Relaxed structures: Ga4PAs3

One point defect at a time was put into Ga4PAs3: P vacancy; Ga interstitial. The perfect cell has 32 atoms. Its lattice was held, and the atoms relaxed.

Ga4PAs3 (R3m), relaxed in PBEsol (VASP):
{"group": "R3m", "cell": {"a": 3.963, "c": 38.82}, "sites": [["As", "3a", 0, 0, 0.0625], ["As", "3a", 0, 0, 0.3113], ["As", "3a", 0, 0, 0.8136], ["Ga", "3a", 0, 0, 0.2481], ["Ga", "3a", 0, 0, 0.5018], ["Ga", "3a", 0, 0, 0.7506], ["Ga", "3a", 0, 0, 0.9994], ["P", "3a", 0, 0, 0.5626]]}

Ga4PAs3 (R3m), relaxed in PBE (GPAW):
{"group": "R3m", "cell": {"a": 4.039, "c": 39.562}, "sites": [["As", "3a", 0, 0, 0.1864], ["As", "3a", 0, 0, 0.6886], ["As", "3a", 0, 0, 0.9375], ["Ga", "3a", 0, 0, 0.0006], ["Ga", "3a", 0, 0, 0.2494], ["Ga", "3a", 0, 0, 0.4983], ["Ga", "3a", 0, 0, 0.7517], ["P", "3a", 0, 0, 0.4374]]}

A neutral P vacancy in Ga4PAs3 (R3m), 32-atom cell, relaxed in PBEsol (VASP):
{"group": "R3m", "cell": {"a": 7.927, "c": 38.82}, "sites": [["As", "3a", 0, 0, 0.1865], ["As", "3a", 0, 0, 0.6891], ["As", "3a", 0, 0, 0.9357], ["As", "9b", 0.0001, 0.5001, 0.9378], ["As", "9b", 0.0148, 0.5074, 0.1846], ["As", "9b", 0.1676, 0.3351, 0.0235], ["Ga", "3a", 0, 0, 0.0007], ["Ga", "3a", 0, 0, 0.2494], ["Ga", "3a", 0, 0, 0.4849], ["Ga", "3a", 0, 0, 0.7521], ["Ga", "9b", 0.0002, 0.5001, 0.0011], ["Ga", "9b", 0.0044, 0.5022, 0.2483], ["Ga", "9b", 0.0046, 0.5023, 0.4999], ["Ga", "9b", 0.0078, 0.5039, 0.7539], ["P", "9b", 0.0023, 0.5011, 0.439]]}

A neutral P vacancy in Ga4PAs3 (R3m), 32-atom cell, relaxed in PBE (GPAW):
{"group": "R3m", "cell": {"a": 8.078, "c": 39.562}, "sites": [["As", "3a", 0, 0, 0.3135], ["As", "3a", 0, 0, 0.564], ["As", "3a", 0, 0, 0.8111], ["As", "9b", 0.0016, 0.5008, 0.8101], ["As", "9b", 0.1667, 0.3334, 0.8956], ["As", "9b", 0.173, 0.346, 0.6484], ["Ga", "3a", 0, 0, 0.0134], ["Ga", "3a", 0, 0, 0.2506], ["Ga", "3a", 0, 0, 0.4993], ["Ga", "3a", 0, 0, 0.7482], ["Ga", "9b", 0.1668, 0.3336, 0.8324], ["Ga", "9b", 0.1684, 0.3368, 0.5848], ["Ga", "9b", 0.1688, 0.3376, 0.3334], ["Ga", "9b", 0.1709, 0.3418, 0.0799], ["P", "9b", 0.1678, 0.3355, 0.3945]]}

A neutral Ga interstitial in Ga4PAs3 (R3m), 32-atom cell, relaxed in PBEsol (VASP):
{"group": "R3m", "cell": {"a": 7.927, "c": 38.82}, "sites": [["As", "3a", 0, 0, 0.1898], ["As", "3a", 0, 0, 0.4336], ["As", "3a", 0, 0, 0.6867], ["As", "9b", 0, 0.5, 0.4374], ["As", "9b", 0.1671, 0.3342, 0.0197], ["As", "9b", 0.1692, 0.3385, 0.5213], ["Ga", "3a", 0, 0, 0.0004], ["Ga", "3a", 0, 0, 0.2533], ["Ga", "3a", 0, 0, 0.4952], ["Ga", "3a", 0, 0, 0.5613], ["Ga", "3a", 0, 0, 0.7495], ["Ga", "9b", 0.0051, 0.5025, 0.7488], ["Ga", "9b", 0.1669, 0.3338, 0.332], ["Ga", "9b", 0.169, 0.3379, 0.8334], ["Ga", "9b", 0.1731, 0.3463, 0.5869], ["P", "3a", 0, 0, 0.9403], ["P", "9b", 0.0033, 0.5017, 0.9382]]}

A neutral Ga interstitial in Ga4PAs3 (R3m), 32-atom cell, relaxed in PBE (GPAW):
{"group": "R3m", "cell": {"a": 8.078, "c": 39.562}, "sites": [["As", "3a", 0, 0, 0.3133], ["As", "3a", 0, 0, 0.5665], ["As", "3a", 0, 0, 0.8105], ["As", "9b", 0.001, 0.5005, 0.3135], ["As", "9b", 0.0044, 0.5022, 0.812], ["As", "9b", 0.1668, 0.3335, 0.8959], ["Ga", "3a", 0, 0, 0.2505], ["Ga", "3a", 0, 0, 0.4388], ["Ga", "3a", 0, 0, 0.505], ["Ga", "3a", 0, 0, 0.7471], ["Ga", "3a", 0, 0, 0.9992], ["Ga", "9b", 0.0007, 0.5004, 0.0012], ["Ga", "9b", 0.0042, 0.5021, 0.4998], ["Ga", "9b", 0.0137, 0.5069, 0.7465], ["Ga", "9b", 0.1692, 0.3385, 0.5844], ["P", "3a", 0, 0, 0.0595], ["P", "9b", 0.168, 0.3361, 0.3952]]}
